Relaxed structures: HfZrTiO6

In HfZrTiO6, every Zr atom was replaced by V, Ge, Nb or Mo. Each began in the structure of HfZrTiO6, and the atoms and the lattice relaxed within its symmetry.

HfZrTiO6 (P3m1), unstable to distortion according to a learned potential, relaxed in LDA (Quantum ESPRESSO):
{"group": "P3m1", "cell": {"a": 3.503, "c": 8.426}, "sites": [["Hf", "1c", "2/3", "1/3", 0.6756], ["O", "1a", 0, 0, 0.237], ["O", "1a", 0, 0, 0.7619], ["O", "1b", "1/3", "2/3", 0.0702], ["O", "1b", "1/3", "2/3", 0.5895], ["O", "1c", "2/3", "1/3", 0.4149], ["O", "1c", "2/3", "1/3", 0.9277], ["Ti", "1a", 0, 0, 0.9985], ["Zr", "1b", "1/3", "2/3", 0.3247]]}

HfGeTiO6 (P3m1), held on the lattice of HfZrTiO6, relaxed in LDA (Quantum ESPRESSO):
{"group": "P3m1", "cell": {"a": 3.503, "c": 8.426}, "sites": [["Ge", "1b", "1/3", "2/3", 0.3279], ["Hf", "1c", "2/3", "1/3", 0.6694], ["O", "1a", 0, 0, 0.245], ["O", "1a", 0, 0, 0.7506], ["O", "1b", "1/3", "2/3", 0.0953], ["O", "1b", "1/3", "2/3", 0.5662], ["O", "1c", "2/3", "1/3", 0.397], ["O", "1c", "2/3", "1/3", 0.9298], ["Ti", "1a", 0, 0, 0.0188]]}
